Relaxed structures: Mg2ZrAu2Ga2

In Mg2ZrAu2Ga2, a fraction x of the Au atoms was replaced by Ag. Every composition used one cell of 14 atoms with 4 of these sites, and the atoms and the lattice relaxed.

Mg2ZrAu2Ga2 (C2/m), relaxed in r2SCAN (VASP):
{"group": "C2/m", "cell": {"a": 7.585, "b": 4.37, "c": 8.304, "beta": 107.92}, "sites": [["Au", "4i", 0.2476, 0.5, 0.2456], ["Ga", "4i", 0.1074, 0.5, 0.8217], ["Mg", "4i", 0.1323, 0, 0.3977], ["Zr", "2a", 0, 0, 0]]}

Mg2ZrAu2Ga2 (C2/m), relaxed in PBEsol (GPAW):
{"group": "C2/m", "cell": {"a": 7.606, "b": 4.38, "c": 8.197, "beta": 108.17}, "sites": [["Au", "4i", 0.2455, 0.5, 0.2389], ["Ga", "4i", 0.1087, 0.5, 0.8256], ["Mg", "4i", 0.1325, 0, 0.3984], ["Zr", "2a", 0, 0, 0]]}

Mg4Zr2AgAu3Ga4 (Pm), relaxed in PBEsol (GPAW):
{"group": "Pm", "cell": {"a": 7.612, "b": 4.383, "c": 8.207, "beta": 108.13}, "sites": [["Ag", "1b", 0.7559, 0.5, 0.7653], ["Au", "1a", 0.2553, 0, 0.763], ["Au", "1a", 0.746, 0, 0.2411], ["Au", "1b", 0.245, 0.5, 0.2368], ["Ga", "1a", 0.3903, 0, 0.1702], ["Ga", "1a", 0.6088, 0, 0.8227], ["Ga", "1b", 0.1092, 0.5, 0.8295], ["Ga", "1b", 0.8912, 0.5, 0.1755], ["Mg", "1a", 0.1342, 0, 0.3972], ["Mg", "1a", 0.871, 0, 0.6016], ["Mg", "1b", 0.3638, 0.5, 0.6019], ["Mg", "1b", 0.6294, 0.5, 0.3956], ["Zr", "1a", 0.9967, 0, 0.0005], ["Zr", "1b", 0.5032, 0.5, 0.9991]]}

Mg2ZrAgAuGa2 (P2/m), relaxed in PBEsol (GPAW):
{"group": "P2/m", "cell": {"a": 7.614, "b": 4.387, "c": 8.222, "beta": 108.1}, "sites": [["Ag", "2n", 0.2439, 0.5, 0.2328], ["Au", "2m", 0.2548, 0, 0.761], ["Ga", "2m", 0.3901, 0, 0.1727], ["Ga", "2n", 0.1088, 0.5, 0.8278], ["Mg", "2m", 0.1309, 0, 0.3976], ["Mg", "2n", 0.3671, 0.5, 0.6048], ["Zr", "1a", 0, 0, 0], ["Zr", "1e", 0.5, 0.5, 0]]}

Mg4Zr2Ag3AuGa4 (Pm), relaxed in PBEsol (GPAW):
{"group": "Pm", "cell": {"a": 7.618, "b": 4.393, "c": 8.234, "beta": 108.02}, "sites": [["Ag", "1a", 0.256, 0, 0.7657], ["Ag", "1b", 0.2443, 0.5, 0.2344], ["Ag", "1b", 0.7568, 0.5, 0.7688], ["Au", "1a", 0.7448, 0, 0.2372], ["Ga", "1a", 0.3898, 0, 0.1727], ["Ga", "1a", 0.6098, 0, 0.8302], ["Ga", "1b", 0.1092, 0.5, 0.8262], ["Ga", "1b", 0.8905, 0.5, 0.1689], ["Mg", "1a", 0.1284, 0, 0.3946], ["Mg", "1a", 0.8658, 0, 0.6027], ["Mg", "1b", 0.3701, 0.5, 0.6049], ["Mg", "1b", 0.6344, 0.5, 0.3941], ["Zr", "1a", 0.002, 0, 0.9991], ["Zr", "1b", 0.4981, 0.5, 0.0006]]}

Mg2ZrAg2Ga2 (C2/m), relaxed in r2SCAN (VASP) (doubtful: two programs disagree under PBEsol):
{"group": "C2/m", "cell": {"a": 7.638, "b": 4.416, "c": 8.353, "beta": 107.73}, "sites": [["Ag", "4i", 0.2457, 0.5, 0.2383], ["Ga", "4i", 0.1096, 0.5, 0.8294], ["Mg", "4i", 0.1313, 0, 0.3924], ["Zr", "2a", 0, 0, 0]]}

Mg2ZrAg2Ga2 (C2/m), relaxed in PBEsol (GPAW) (doubtful: two programs disagree under PBEsol):
{"group": "C2/m", "cell": {"a": 7.619, "b": 4.398, "c": 8.252, "beta": 107.93}, "sites": [["Ag", "4i", 0.2437, 0.5, 0.2327], ["Ga", "4i", 0.11, 0.5, 0.8298], ["Mg", "4i", 0.1315, 0, 0.3941], ["Zr", "2a", 0, 0, 0]]}
